Relaxed structures: AgAlO2

In AgAlO2, one Ag atom in 8 was replaced by Co, Ni or Pt. All runs used one cell of 32 atoms, in which the atoms and the lattice relaxed.

Co substituting for Ag in AgAlO2 (P63/mmc), 1 in 8, spin-polarized, relaxed in r2SCAN (VASP):
{"group": "P-6m2", "cell": {"a": 5.752, "c": 12.157}, "sites": [["Ag", "1f", "2/3", "1/3", 0.5], ["Ag", "3j", 0.0001, 0.5001, 0], ["Ag", "3k", 0.1659, 0.3318, 0.5], ["Al", "2h", "1/3", "2/3", 0.2489], ["Al", "6n", 0.3344, 0.1672, 0.2477], ["Co", "1a", 0, 0, 0], ["O", "2g", 0, 0, 0.1589], ["O", "2i", "2/3", "1/3", 0.328], ["O", "6n", 0.1643, 0.3286, 0.3259], ["O", "6n", 0.5001, 0.0002, 0.1725]]}

Co substituting for Ag in AgAlO2 (P63/mmc), 1 in 8, spin-polarized, relaxed in PBEsol (VASP):
{"group": "P-6m2", "cell": {"a": 5.75, "c": 12.081}, "sites": [["Ag", "1f", "2/3", "1/3", 0.5], ["Ag", "3j", 0.0003, 0.5001, 0], ["Ag", "3k", 0.166, 0.332, 0.5], ["Al", "2h", "1/3", "2/3", 0.2491], ["Al", "6n", 0.3336, 0.1668, 0.2473], ["Co", "1a", 0, 0, 0], ["O", "2g", 0, 0, 0.1589], ["O", "2i", "2/3", "1/3", 0.3282], ["O", "6n", 0.0001, 0.5001, 0.1711], ["O", "6n", 0.1646, 0.3293, 0.3266]]}

Ni substituting for Ag in AgAlO2 (P63/mmc), 1 in 8, spin-polarized, relaxed in r2SCAN (VASP):
{"group": "P-6m2", "cell": {"a": 5.74, "c": 12.139}, "sites": [["Ag", "1f", "2/3", "1/3", 0.5], ["Ag", "3j", 0.0004, 0.5002, 0], ["Ag", "3k", 0.1662, 0.3325, 0.5], ["Al", "2h", "1/3", "2/3", 0.2492], ["Al", "6n", 0.3322, 0.1661, 0.2469], ["Ni", "1a", 0, 0, 0], ["O", "2g", 0, 0, 0.1624], ["O", "2i", "2/3", "1/3", 0.3267], ["O", "6n", 0.0004, 0.5002, 0.1708], ["O", "6n", 0.1654, 0.3307, 0.326]]}

Ni substituting for Ag in AgAlO2 (P63/mmc), 1 in 8, spin-polarized, relaxed in PBEsol (VASP):
{"group": "P-6m2", "cell": {"a": 5.746, "c": 12.068}, "sites": [["Ag", "1f", "2/3", "1/3", 0.5], ["Ag", "3j", 0.0005, 0.5002, 0], ["Ag", "3k", 0.1662, 0.3323, 0.5], ["Al", "2h", "1/3", "2/3", 0.2494], ["Al", "6n", 0.3322, 0.1661, 0.2467], ["Ni", "1a", 0, 0, 0], ["O", "2g", 0, 0, 0.1609], ["O", "2i", "2/3", "1/3", 0.3274], ["O", "6n", 0.0005, 0.5003, 0.1702], ["O", "6n", 0.1652, 0.3305, 0.3267]]}

Pt substituting for Ag in AgAlO2 (P63/mmc), 1 in 8, spin-polarized, relaxed in r2SCAN (VASP):
{"group": "P-6m2", "cell": {"a": 5.742, "c": 12.236}, "sites": [["Ag", "1f", "2/3", "1/3", 0.5], ["Ag", "3j", 0.0001, 0.5001, 0], ["Ag", "3k", 0.1664, 0.3328, 0.5], ["Al", "2h", "1/3", "2/3", 0.2498], ["Al", "6n", 0.3341, 0.1671, 0.2493], ["O", "2g", 0, 0, 0.1686], ["O", "2i", "2/3", "1/3", 0.3282], ["O", "6n", 0.1657, 0.3314, 0.3274], ["O", "6n", 0.5001, 0.0002, 0.1726], ["Pt", "1a", 0, 0, 0]]}

Pt substituting for Ag in AgAlO2 (P63/mmc), 1 in 8, spin-polarized, relaxed in PBEsol (VASP):
{"group": "P-6m2", "cell": {"a": 5.746, "c": 12.168}, "sites": [["Ag", "1f", "2/3", "1/3", 0.5], ["Ag", "3j", 0.0002, 0.5001, 0], ["Ag", "3k", 0.1664, 0.3328, 0.5], ["Al", "2h", "1/3", "2/3", 0.2499], ["Al", "6n", 0.334, 0.167, 0.2493], ["O", "2g", 0, 0, 0.168], ["O", "2i", "2/3", "1/3", 0.3289], ["O", "6n", 0.1657, 0.3314, 0.3282], ["O", "6n", 0.5001, 0.0001, 0.1718], ["Pt", "1a", 0, 0, 0]]}
